Fe2Rh5Si (Pbam)

The starting structure is a calculated one from the Alexandria database (agm005970070).

We optimised the atoms and lattice with plane-wave r2SCAN, keeping the symmetry. For comparison we relaxed it with the hybrid HSE06, PBEsol and the machine-learned potential MACE-MPA-0.

Computing times, on virtual CPUs of a shared AMD EPYC server
Method | k-points | One run
r2SCAN | 6×3×8 | 95 s on 2 CPUs
PBEsol | 6×3×8 | 66 s on 2 CPUs
r2SCAN+rVV10 | 6×3×8 | 77 s on 2 CPUs
HSE06 | 6×3×8 | 1.9 min on 16 CPUs
MACE-MPA-0 | n/a | under 1 s on 1 CPU
PBEsol+DMFT (w2dynamics) | 8×8×4 | not given
One run is the wall time to compute the 16-atom cell from scratch, at fixed geometry with those k-points, plus any analysis of its bands, orbitals and charges, which differs between methods. DMFT's k-points and times are for primitive cells, which can have fewer atoms, and one run covers its bands and all the iterations of its loop.

r2SCAN tends to overstate a metal's moments. HSE06 tends to make a metal's bands too wide and its moments too large, so a GGA is often nearer to measurement. The density of states is a broadened average over interpolated bands, and can be 20% or more from the value at the Fermi level itself. The spins were started parallel, and another order may lie lower.

data_Fe2Rh5Si
_symmetry_space_group_name_H-M 'Pbam'
_symmetry_Int_Tables_number 55
_cell_length_a 5.212
_cell_length_b 10.06
_cell_length_c 4.057
_cell_angle_alpha 90
_cell_angle_beta 90
_cell_angle_gamma 90
loop_
_atom_site_label
_atom_site_fract_x
_atom_site_fract_y
_atom_site_fract_z
Si1 0 0.5 0.5
Fe1 0.156 0.1365 0
Rh1 0 0 0.5
Rh2 0.1694 0.3924 0
Rh3 0.3796 0.2307 0.5

Property | r2SCAN | HSE06 | PBEsol | MACE-MPA-0
Formation energy (eV/atom) | −0.407 | −0.647 | −0.293 | −0.304
Spin moment per atom (μB) | 1.23 | 1.31 | 1.07 | n/a
Volume per atom (Å³) | 13.30 | 13.30 | 12.99 | 13.62
Bulk modulus (GPa) | 236 | n/a | 247 | 223
Density of states within 0.4 eV of E_F (states/eV per atom) | 0.50 | 0.31 | 0.94 | n/a
Shear modulus (GPa) | 105 | n/a | 96 | 85
Debye temperature from elasticity (K) | 450 | n/a | 430 | 409
Highest phonon at Γ (cm⁻¹) | n/a | n/a | 361 | 341

It has no band gap in r2SCAN, and the states at the Fermi level are mainly Rh d. It has none in HSE06 either. Dynamical mean-field theory (PBEsol+DMFT in w2dynamics; U = 6.6 eV and J = 0.82 eV on Fe d; U = 4.5 eV and J = 0.67 eV on Rh d) describes the paramagnet at 600 K. Such results depend on U and J. The paramagnet is a bad metal, in which d electrons of Fe scatter too strongly to form quasiparticles, so it has no mass enhancement. It has unscreened d moments of up to 2.8 μB.

At 0 K, PBEsol finds no imaginary vibration at the zone centre, though MACE-MPA-0 finds a vibration that is very soft or unstable.